Relaxed structures: Ag2O3

In Ag2O3, every Ag atom was replaced by Cu or Bi. Each began in the structure of Ag2O3, and the atoms and the lattice relaxed within its symmetry.

Ag2O3 (Pn-3m), unstable to distortion according to a learned potential, relaxed in LDA (VASP):
{"group": "Pn-3m", "origin": 2, "cell": {"a": 4.937}, "sites": [["Ag", "4c", 0, 0, 0.5], ["O", "6d", 0.25, 0.25, 0.75]]}

Ag2O3 (Pn-3m), unstable to distortion according to a learned potential, relaxed in TPSS (VASP):
{"group": "Pn-3m", "origin": 2, "cell": {"a": 5.051}, "sites": [["Ag", "4c", 0, 0, 0.5], ["O", "6d", 0.25, 0.25, 0.75]]}

Ag2O3 (Pn-3m), unstable to distortion according to a learned potential, relaxed in PBEsol (SIESTA):
{"group": "Pn-3m", "origin": 2, "cell": {"a": 5.023}, "sites": [["Ag", "4c", 0, 0, 0.5], ["O", "6d", 0.25, 0.25, 0.75]]}

Cu2O3 (Pn-3m), unstable to distortion according to a learned potential, relaxed in LDA (VASP):
{"group": "Pn-3m", "origin": 2, "cell": {"a": 4.581}, "sites": [["Cu", "4c", 0, 0, 0.5], ["O", "6d", 0.25, 0.25, 0.75]]}

Cu2O3 (Pn-3m), unstable to distortion according to a learned potential, relaxed in TPSS (VASP):
{"group": "Pn-3m", "origin": 2, "cell": {"a": 4.674}, "sites": [["Cu", "4c", 0, 0, 0.5], ["O", "6d", 0.25, 0.25, 0.75]]}

Cu2O3 (Pn-3m), unstable to distortion according to a learned potential, relaxed in PBEsol (SIESTA):
{"group": "Pn-3m", "origin": 2, "cell": {"a": 4.647}, "sites": [["Cu", "4c", 0, 0, 0.5], ["O", "6d", 0.25, 0.25, 0.75]]}

Bi2O3 (Pn-3m), unstable to distortion according to a learned potential, relaxed in LDA (VASP):
{"group": "Pn-3m", "origin": 2, "cell": {"a": 5.474}, "sites": [["Bi", "4c", 0, 0, 0.5], ["O", "6d", 0.25, 0.25, 0.75]]}

Bi2O3 (Pn-3m), unstable to distortion according to a learned potential, relaxed in TPSS (VASP):
{"group": "Pn-3m", "origin": 2, "cell": {"a": 5.542}, "sites": [["Bi", "4c", 0, 0, 0.5], ["O", "6d", 0.25, 0.25, 0.75]]}

Bi2O3 (Pn-3m), unstable to distortion according to a learned potential, relaxed in PBEsol (SIESTA):
{"group": "Pn-3m", "origin": 2, "cell": {"a": 5.567}, "sites": [["Bi", "4c", 0, 0, 0.5], ["O", "6d", 0.25, 0.25, 0.75]]}

Cu2O3 (Pn-3m), held on the lattice of Ag2O3, spin-polarized, relaxed in LDA (VASP):
{"group": "Pn-3m", "origin": 2, "cell": {"a": 4.937}, "sites": [["Cu", "4c", 0, 0, 0.5], ["O", "6d", 0.25, 0.25, 0.75]]}

Cu2O3 (Pn-3m), held on the lattice of Ag2O3, spin-polarized, relaxed in TPSS (VASP):
{"group": "Pn-3m", "origin": 2, "cell": {"a": 5.051}, "sites": [["Cu", "4c", 0, 0, 0.5], ["O", "6d", 0.25, 0.25, 0.75]]}

Cu2O3 (Pn-3m), held on the lattice of Ag2O3, spin-polarized, relaxed in PBEsol (SIESTA):
{"group": "Pn-3m", "origin": 2, "cell": {"a": 5.023}, "sites": [["Cu", "4c", 0, 0, 0.5], ["O", "6d", 0.25, 0.25, 0.75]]}
